Relaxed structures: Sc2NiGa

Films of Sc2NiGa with (110) faces were cut to different thicknesses. Each has the bulk's composition, and bare surfaces. Indices refer to the conventional cell of the ordered crystal (P4/mmm). The in-plane lattice was held at the bulk's, and all atoms relaxed.

The (110) surface of Sc2NiGa (P4/mmm), 4.5 Å film, relaxed in r2SCAN:
8
Lattice="6.5555 0 0 0 4.5724 0 0 0 15.2643" pbc="T T F"
Ga 3.278 0 6.44
Sc 1.569 2.286 6.464
Sc 4.987 2.286 6.464
Ni 0 0 6.914
Ni 0 2.286 8.351
Sc 1.569 0 8.8
Sc 4.987 0 8.8
Ga 3.278 2.286 8.824

The (110) surface of Sc2NiGa (P4/mmm), 4.5 Å film, relaxed in PBEsol:
8
Lattice="6.521 0 0 0 4.5281 0 0 0 15.2643" pbc="T T F"
Ga 3.261 0 6.545
Sc 1.533 2.264 6.456
Sc 4.988 2.264 6.456
Ni 0 0 6.909
Ni 0 2.264 8.355
Ga 3.261 2.264 8.719
Sc 1.533 0 8.808
Sc 4.988 0 8.808

The (110) surface of Sc2NiGa (P4/mmm), 4.5 Å film, relaxed in r2SCAN+rVV10:
8
Lattice="6.5287 0 0 0 4.5587 0 0 0 15.2643" pbc="T T F"
Ga 3.264 0 6.451
Sc 1.56 2.279 6.458
Sc 4.968 2.279 6.458
Ni 0 0 6.91
Ni 0 2.279 8.354
Sc 1.56 0 8.806
Sc 4.968 0 8.806
Ga 3.264 2.279 8.813

The (110) surface of Sc2NiGa (P4/mmm), 6.8 Å film, relaxed in r2SCAN:
12
Lattice="6.5555 0 0 0 4.5724 0 0 0 17.5285" pbc="T T F"
Ga 3.278 0 6.345
Sc 1.556 2.286 6.452
Sc 4.999 2.286 6.452
Ni 0 0 6.783
Sc 1.533 0 8.764
Sc 5.022 0 8.764
Ni 0 2.286 8.764
Ga 3.278 2.286 8.764
Ni 0 0 10.745
Sc 1.556 2.286 11.076
Sc 4.999 2.286 11.076
Ga 3.278 0 11.184

The (110) surface of Sc2NiGa (P4/mmm), 6.8 Å film, relaxed in PBEsol:
12
Lattice="6.521 0 0 0 4.5281 0 0 0 17.5285" pbc="T T F"
Ga 3.261 0 6.385
Sc 1.543 2.264 6.47
Sc 4.978 2.264 6.47
Ni 0 0 6.793
Sc 1.522 0 8.764
Sc 4.999 0 8.764
Ni 0 2.264 8.764
Ga 3.261 2.264 8.764
Ni 0 0 10.736
Ga 3.261 0 11.143
Sc 1.543 2.264 11.059
Sc 4.978 2.264 11.059

The (110) surface of Sc2NiGa (P4/mmm), 6.8 Å film, relaxed in r2SCAN+rVV10:
12
Lattice="6.5287 0 0 0 4.5587 0 0 0 17.5285" pbc="T T F"
Ga 3.264 0 6.356
Sc 1.548 2.279 6.449
Sc 4.981 2.279 6.449
Ni 0 0 6.784
Sc 1.528 0 8.764
Sc 5.001 0 8.764
Ni 0 2.279 8.764
Ga 3.264 2.279 8.764
Ni 0 0 10.745
Sc 1.548 2.279 11.08
Sc 4.981 2.279 11.08
Ga 3.264 0 11.172

The (110) surface of Sc2NiGa (P4/mmm), 9.1 Å film, relaxed in r2SCAN:
16
Lattice="6.5555 0 0 0 4.5724 0 0 0 19.7928" pbc="T T F"
Ga 3.278 0 6.362
Sc 1.558 2.286 6.445
Sc 4.997 2.286 6.445
Ni 0 0 6.793
Ni 0 2.286 8.604
Ga 3.278 2.286 8.729
Sc 1.523 0 8.769
Sc 5.033 0 8.769
Sc 1.523 2.286 11.024
Sc 5.033 2.286 11.024
Ga 3.278 0 11.064
Ni 0 0 11.188
Ni 0 2.286 12.999
Sc 1.558 0 13.348
Sc 4.997 0 13.348
Ga 3.278 2.286 13.43

The (110) surface of Sc2NiGa (P4/mmm), 9.1 Å film, relaxed in PBEsol:
16
Lattice="6.521 0 0 0 4.5281 0 0 0 19.7928" pbc="T T F"
Ga 3.261 0 6.447
Sc 1.537 2.264 6.47
Sc 4.984 2.264 6.47
Ni 0 0 6.816
Ni 0 2.264 8.589
Ga 3.261 2.264 8.727
Sc 1.508 0 8.789
Sc 5.013 0 8.789
Sc 1.508 2.264 11.004
Sc 5.013 2.264 11.004
Ga 3.261 0 11.065
Ni 0 0 11.204
Ni 0 2.264 12.976
Sc 1.537 0 13.323
Sc 4.984 0 13.323
Ga 3.261 2.264 13.345

The (110) surface of Sc2NiGa (P4/mmm), 9.1 Å film, relaxed in r2SCAN+rVV10:
16
Lattice="6.5287 0 0 0 4.5587 0 0 0 19.7928" pbc="T T F"
Ga 3.264 0 6.383
Sc 1.548 2.279 6.444
Sc 4.98 2.279 6.444
Ni 0 0 6.798
Ni 0 2.279 8.612
Ga 3.264 2.279 8.727
Sc 1.518 0 8.775
Sc 5.011 0 8.775
Sc 1.518 2.279 11.018
Sc 5.011 2.279 11.018
Ga 3.264 0 11.066
Ni 0 0 11.181
Ni 0 2.279 12.995
Sc 1.548 0 13.349
Sc 4.98 0 13.349
Ga 3.264 2.279 13.41
